Relaxed structures: Cr2W5

Biaxial strain was applied to Cr2W5 in the (010) plane. Positive strain is tensile. The atoms and the rest of the lattice relaxed, so that the only stress is the imposed one.

Cr2W5 (C2/m), -2.4% biaxial strain in the (010) plane, relaxed in r2SCAN (VASP):
{"group": "C2/m", "cell": {"a": 9.513, "b": 3.152, "c": 6.75, "beta": 98.38}, "sites": [["Cr", "4i", 0.071, 0.5, 0.7125], ["W", "2a", 0, 0, 0], ["W", "4i", 0.1379, 0, 0.432], ["W", "4i", 0.2166, 0.5, 0.1457]]}

Cr2W5 (C2/m), -2.4% biaxial strain in the (010) plane, relaxed in PBEsol (GPAW):
{"group": "C2/m", "cell": {"a": 9.467, "b": 3.137, "c": 6.714, "beta": 98.32}, "sites": [["Cr", "4i", 0.071, 0.5, 0.7125], ["W", "2a", 0, 0, 0], ["W", "4i", 0.1383, 0, 0.4319], ["W", "4i", 0.2164, 0.5, 0.1456]]}

Cr2W5 (C2/m), -1.2% biaxial strain in the (010) plane, relaxed in r2SCAN (VASP):
{"group": "C2/m", "cell": {"a": 9.63, "b": 3.121, "c": 6.833, "beta": 98.38}, "sites": [["Cr", "4i", 0.0709, 0.5, 0.7125], ["W", "2a", 0, 0, 0], ["W", "4i", 0.138, 0, 0.4321], ["W", "4i", 0.2166, 0.5, 0.1456]]}

Cr2W5 (C2/m), -1.2% biaxial strain in the (010) plane, relaxed in PBEsol (GPAW):
{"group": "C2/m", "cell": {"a": 9.583, "b": 3.104, "c": 6.797, "beta": 98.32}, "sites": [["Cr", "4i", 0.0709, 0.5, 0.7125], ["W", "2a", 0, 0, 0], ["W", "4i", 0.1384, 0, 0.432], ["W", "4i", 0.2164, 0.5, 0.1456]]}

Cr2W5 (C2/m), +1.2% biaxial strain in the (010) plane, relaxed in r2SCAN (VASP):
{"group": "C2/m", "cell": {"a": 9.864, "b": 3.067, "c": 6.999, "beta": 98.38}, "sites": [["Cr", "4i", 0.0708, 0.5, 0.7122], ["W", "2a", 0, 0, 0], ["W", "4i", 0.138, 0, 0.4321], ["W", "4i", 0.2165, 0.5, 0.1455]]}

Cr2W5 (C2/m), +1.2% biaxial strain in the (010) plane, relaxed in PBEsol (GPAW):
{"group": "C2/m", "cell": {"a": 9.816, "b": 3.049, "c": 6.962, "beta": 98.32}, "sites": [["Cr", "4i", 0.0707, 0.5, 0.7123], ["W", "2a", 0, 0, 0], ["W", "4i", 0.1384, 0, 0.432], ["W", "4i", 0.2164, 0.5, 0.1456]]}

Cr2W5 (C2/m), +2.4% biaxial strain in the (010) plane, relaxed in r2SCAN (VASP):
{"group": "C2/m", "cell": {"a": 9.981, "b": 3.042, "c": 7.082, "beta": 98.38}, "sites": [["Cr", "4i", 0.0707, 0.5, 0.7122], ["W", "2a", 0, 0, 0], ["W", "4i", 0.1379, 0, 0.4321], ["W", "4i", 0.2165, 0.5, 0.1455]]}

Cr2W5 (C2/m), +2.4% biaxial strain in the (010) plane, relaxed in PBEsol (GPAW):
{"group": "C2/m", "cell": {"a": 9.932, "b": 3.024, "c": 7.044, "beta": 98.32}, "sites": [["Cr", "4i", 0.0707, 0.5, 0.7122], ["W", "2a", 0, 0, 0], ["W", "4i", 0.1384, 0, 0.432], ["W", "4i", 0.2164, 0.5, 0.1456]]}

Cr2W5 (C2/m), +2.4% biaxial strain in the (010) plane, other dimensions held, relaxed in r2SCAN (VASP):
{"group": "C2/m", "cell": {"a": 9.981, "b": 3.093, "c": 7.082, "beta": 98.38}, "sites": [["Cr", "4i", 0.0708, 0.5, 0.712], ["W", "2a", 0, 0, 0], ["W", "4i", 0.1383, 0, 0.432], ["W", "4i", 0.2162, 0.5, 0.1451]]}

Cr2W5 (C2/m), +2.4% biaxial strain in the (010) plane, other dimensions held, relaxed in PBEsol (GPAW):
{"group": "C2/m", "cell": {"a": 9.932, "b": 3.075, "c": 7.044, "beta": 98.32}, "sites": [["Cr", "4i", 0.0707, 0.5, 0.712], ["W", "2a", 0, 0, 0], ["W", "4i", 0.1388, 0, 0.4318], ["W", "4i", 0.216, 0.5, 0.1452]]}
